Trigonal HfZr7C4O from first principles

HfZr7C4O was derived from Hf8C4N (R-3m) by replacing 87.5% of the Hf by Zr in an ordered pattern, then replacing N by O.

r2SCAN: meta-GGA DFT (our DFT code), gave the structure
HSE06: hybrid DFT (our DFT code), relaxed for itself
PBEsol: plane-wave DFT (our DFT code), relaxed for itself

Computing times, on virtual CPUs of a shared AMD EPYC server
Method | k-points | One run
r2SCAN (our DFT code) | 6×6×6 | 1.7 min on 1 CPU
PBEsol (our DFT code) | 6×6×6 | 62 s on 1 CPU
MS-PBEl (VASP) | 6×6×6 | not given
LAK (VASP) | 6×6×6 | not given
HSE06 (our DFT code) | 6×6×6 | 76 s on 8 CPUs
One run is the wall time to compute the 13-atom cell from scratch, at fixed geometry with those k-points, plus any analysis of its bands, orbitals and charges, which differs between methods.

The formation energy's elemental references include diamond-cubic C. HSE06 tends to make a metal's bands too wide and its moments too large, so a GGA is often nearer to measurement. The density of states is a broadened average over interpolated bands, and can be 20% or more from the value at the Fermi level itself.

The crystal is trigonal, R3m (No. 160, hexagonal axes), with a = 6.624 Å, c = 16.056 Å. Its sites are C 3a (0, 0, 0.0001), 9b (0.1653, 0.3307, 0.3327); O 3a (0, 0, 0.5002); Hf 3a (0, 0, 0.2558); Zr 3a (0, 0, 0.7449), 9b (0.0044, 0.5022, 0.2544), 9b (0.1686, 0.3373, 0.0792).

Formation energy (eV/atom): r2SCAN gives −1.192, HSE06 gives −1.160, PBEsol gives −1.115
Volume per atom (Å³): r2SCAN gives 15.65, HSE06 gives 15.49, PBEsol gives 15.23
Bulk modulus (GPa): r2SCAN gives 157, PBEsol gives 161
Density of states within 0.4 eV of E_F (states/eV per atom): r2SCAN gives 0.40, HSE06 gives 0.33, PBEsol gives 0.41
Shear modulus (GPa): r2SCAN gives 85, PBEsol gives 91
Debye temperature from elasticity (K): r2SCAN gives 456, PBEsol gives 468

It has no band gap in r2SCAN, and the states at the Fermi level are mainly Zr d. It has none in HSE06 either.

At 0 K, PBEsol finds no imaginary vibration at the zone centre.